Relaxed structures: InVO4

Films of InVO4 with (010) faces were cut to different thicknesses. Each has the bulk's composition, and bare surfaces. Indices refer to the conventional cell of the ordered crystal (P2/c). The in-plane lattice was held at the bulk's, and all atoms relaxed.

InVO4 (P2/c), relaxed in PBE (Quantum ESPRESSO):
{"group": "P2/c", "cell": {"a": 4.776, "b": 5.72, "c": 4.983, "beta": 91.9}, "sites": [["In", "2f", 0.5, 0.2997, 0.25], ["O", "4g", 0.209, 0.0976, 0.4543], ["O", "4g", 0.2484, 0.3743, 0.8891], ["V", "2e", 0, 0.1805, 0.75]]}

The (010) surface of InVO4 (P2/c), 5.7 Å film, relaxed in PBE (Quantum ESPRESSO):
12
Lattice="4.9832 0.0005 0 -0.1581 4.773 0 0 0 17.2851" pbc="T T F"
O 2.396 0.93 6.283
O -0.062 3.844 6.283
V 1.246 0 7.147
In 3.658 2.387 7.389
O 0.312 1.21 8.041
O 2.021 3.563 8.041
O 2.804 1.211 9.244
O 4.513 3.563 9.244
In 1.167 2.387 9.896
V 3.737 0 10.138
O 4.887 0.93 11.002
O 2.429 3.844 11.002

The (010) surface of InVO4 (P2/c), 11.5 Å film, relaxed in PBE (Quantum ESPRESSO):
24
Lattice="4.9832 0.0005 0 -0.1581 4.773 0 0 0 23.0118" pbc="T T F"
O 2.119 1.058 6.429
O 0.215 3.715 6.429
In 3.658 2.387 7.175
V 1.246 0 7.457
O 4.857 1.051 8.111
O 2.46 3.723 8.111
O 2.338 1.051 9.171
O -0.004 3.722 9.171
V 3.737 0 9.74
In 1.167 2.387 10.289
O 4.44 1.161 10.825
O 2.877 3.612 10.825
O 1.948 1.161 12.187
O 0.385 3.612 12.187
In 3.658 2.387 12.722
V 1.246 0 13.272
O 4.829 1.051 13.841
O 2.487 3.722 13.841
O 2.365 1.051 14.901
O -0.031 3.723 14.901
V 3.737 0 15.555
In 1.167 2.387 15.837
O 4.61 1.058 16.583
O 2.706 3.715 16.583

The (010) surface of InVO4 (P2/c), 17.2 Å film, relaxed in PBE (Quantum ESPRESSO):
36
Lattice="4.9832 0.0005 0 -0.1581 4.773 0 0 0 28.7385" pbc="T T F"
O 2.106 1.068 6.434
O 0.227 3.706 6.434
In 3.658 2.387 7.168
V 1.246 0 7.464
O 4.836 1.036 8.106
O 2.48 3.738 8.106
O 2.322 1.051 9.175
O 0.012 3.723 9.175
V 3.737 0 9.721
In 1.167 2.387 10.317
O 4.428 1.164 10.814
O 2.889 3.61 10.814
O 1.907 1.183 12.218
O 0.426 3.59 12.218
In 3.658 2.387 12.67
V 1.246 0 13.324
O 4.731 1.001 13.816
O 2.585 3.773 13.816
O 2.24 1.001 14.923
O 0.094 3.773 14.923
V 3.737 0 15.414
In 1.167 2.387 16.069
O 4.399 1.184 16.52
O 2.918 3.59 16.52
O 1.936 1.163 17.924
O 0.397 3.61 17.924
In 3.658 2.387 18.422
V 1.246 0 19.018
O 4.813 1.051 19.564
O 2.504 3.723 19.564
O 2.345 1.036 20.633
O -0.011 3.738 20.633
V 3.737 0 21.275
In 1.167 2.387 21.57
O 4.598 1.068 22.304
O 2.719 3.706 22.304
